Computed properties of Zn2PF (R-3m)

Zn2PF was modelled from Co2PF (R-3m; itself made from MnO by substitution) by replacing Co by Zn.

Method
VASP relaxed the cell in PBEsol, with PBE PAW potentials (F, P, Zn), a 520 eV cutoff, Gaussian smearing of 0.1 eV. That geometry also served for r2SCAN (VASP).

Computing times, on virtual CPUs of a shared server
Method | k-points | One run
PBEsol (VASP) | 15×15×15 | 2.9 min on 8 CPUs
r2SCAN (VASP) | 15×15×15 | 5.8 min on 12 CPUs
One run is the wall time to compute the 4-atom cell from scratch, at fixed geometry with those k-points, plus any analysis of its bands, orbitals and charges, which differs between methods.

The cell's proportions changed by 75% as it relaxed. A machine-learned potential finds that this structure, once disturbed, distorts and gains at least 194 meV per atom. The density of states is a broadened average over interpolated bands, and can be 20% or more from the value at the Fermi level itself. The formation energy's elemental references include orthorhombic P. The Fermi velocity is from interpolated bands, which at times puts it 10 to 20% too low.

Structure
The crystal is trigonal (R-3m). Its primitive cell in POSCAR format:
Zn2PF
1.0
-3.6503 0 0
1.8251 -3.1612 0
1.8251 1.0537 5.067
F P Zn
1 1 2
Direct
0 0 0
0 0.5 0.5
0.4856 0.2428 0.7284
0.5144 0.7572 0.2716

Properties
Method | Formation energy (eV/atom) | Volume per atom (Å³) | Density of states at E_F (states/eV per atom) | Mean Fermi velocity (10⁵ m/s)
PBEsol | −0.623 | 14.62 | 0.18 | 5.5
r2SCAN | n/a | n/a | 0.15 | 5.0

It has no band gap in PBEsol, and the states at the Fermi level are mainly P p and Zn s. The machine-learned potential SevenNet-0 has no result, as it relaxes the parent to another structure.